Trigonal Hf2Cr3CN4 from first principles

Hf2Cr3CN4 was derived from Hf2Ti3CN4 (R-3m; itself made from Ti5CN4 by substitution) by replacing Ti by Cr.

The geometry is from r2SCAN (VASP, 520 eV cutoff) under symmetry constraints. Values from PBEsol (VASP) and the machine-learned potential SevenNet-l3i5 follow a separate relaxation.

Computing times, on virtual CPUs of a shared Intel Xeon server
Method | k-points | One run
r2SCAN (VASP) | 12×12×12 | 7.3 min on 16 CPUs
PBEsol (VASP) | 12×12×12 | 5.8 min on 16 CPUs
rSCAN (VASP) | 12×12×12 | 11 min on 12 CPUs
SevenNet-l3i5 | n/a | under 1 s on 1 CPU
One run is the wall time to compute the 10-atom cell from scratch, at fixed geometry with those k-points, plus any analysis of its bands, orbitals and charges, which differs between methods.

r2SCAN tends to overstate a metal's moments. The formation energy's elemental references include diamond-cubic C. The density of states is a broadened average over interpolated bands, and can be 20% or more from the value at the Fermi level itself. The spins were started parallel, and another order may lie lower.

data_Hf2Cr3CN4
_symmetry_space_group_name_H-M 'R-3m'
_symmetry_Int_Tables_number 166
_cell_length_a 3.104
_cell_length_b 3.104
_cell_length_c 37.053
_cell_angle_alpha 90
_cell_angle_beta 90
_cell_angle_gamma 120
loop_
_atom_site_label
_atom_site_fract_x
_atom_site_fract_y
_atom_site_fract_z
C1 0 0 0.5
N1 0 0 0.0944
N2 0 0 0.3015
Cr1 0 0 0.3967
Cr2 0 0 0
Hf1 0 0 0.2028

Property | r2SCAN | PBEsol | SevenNet-l3i5
Formation energy (eV/atom) | −1.070 | −0.857 | −0.814
Spin moment per atom (μB) | 0.86 | 0.71 | n/a
Volume per atom (Å³) | 10.30 | 9.83 | 10.18
Bulk modulus (GPa) | n/a | n/a | 285
Density of states at E_F (states/eV per atom) | 0.19 | 0.53 | n/a

It has no band gap in r2SCAN.

At 0 K, SevenNet-l3i5 finds it unstable, with imaginary vibration at the zone centre (down to 223i cm⁻¹).